Crystal record: Ni3AgCuAl3 (Pmm2)

The starting structure is that of CuAl3 (P4/mmm), with half of the Al replaced by Ni and half of the Cu replaced by Ag in one ordered arrangement.

Method
VASP relaxed the cell in r2SCAN, with PBE PAW potentials (Al, Ni, Cu, Ag), a 500 eV cutoff, Gaussian smearing of 0.1 eV. A copy was also relaxed with the machine-learned potential SevenNet-0.

Computing times, on virtual CPUs of a shared Intel Xeon server
Method | k-points | One run
r2SCAN (VASP) | 15×6×8 | not given
r2SCAN (GPAW) | 15×6×8 | 3.9 min on 8 CPUs
TM (VASP) | 15×6×8 | not given
SevenNet-0 | n/a | under 1 s on 1 CPU
One run is the wall time to compute the 8-atom cell from scratch, at fixed geometry with those k-points, plus any analysis of its bands, orbitals and charges, which differs between methods.

The properties listed below are for a state with no moment on Ni. The density of states is a broadened average over interpolated bands, and can be 20% or more from the value at the Fermi level itself.

Structure
The crystal is orthorhombic (Pmm2). Its primitive cell in extended XYZ format, in Å:
8
Lattice="2.7391 0 0 0 7.1523 0 0 0 5.2145" pbc="T T T"
Al 0 3.576 2.357
Al 1.37 5.299 4.054
Al 1.37 1.853 4.054
Ni 0 3.576 5.064
Ni 1.37 5.262 1.307
Ni 1.37 1.89 1.307
Cu 0 0 0.082
Ag 0 0 2.633

Properties
Method | Formation energy (eV/atom) | Volume per atom (Å³) | Bulk modulus (GPa) | Density of states at E_F (states/eV per atom)
r2SCAN | −0.235 | 12.77 | n/a | 0.44
SevenNet-0 | −0.320 | 13.09 | 137 | n/a

It has no band gap in r2SCAN, and the states at the Fermi level are mainly Ni d.

Stability
At 0 K, SevenNet-0 finds no imaginary vibration in a supercell of 64 atoms.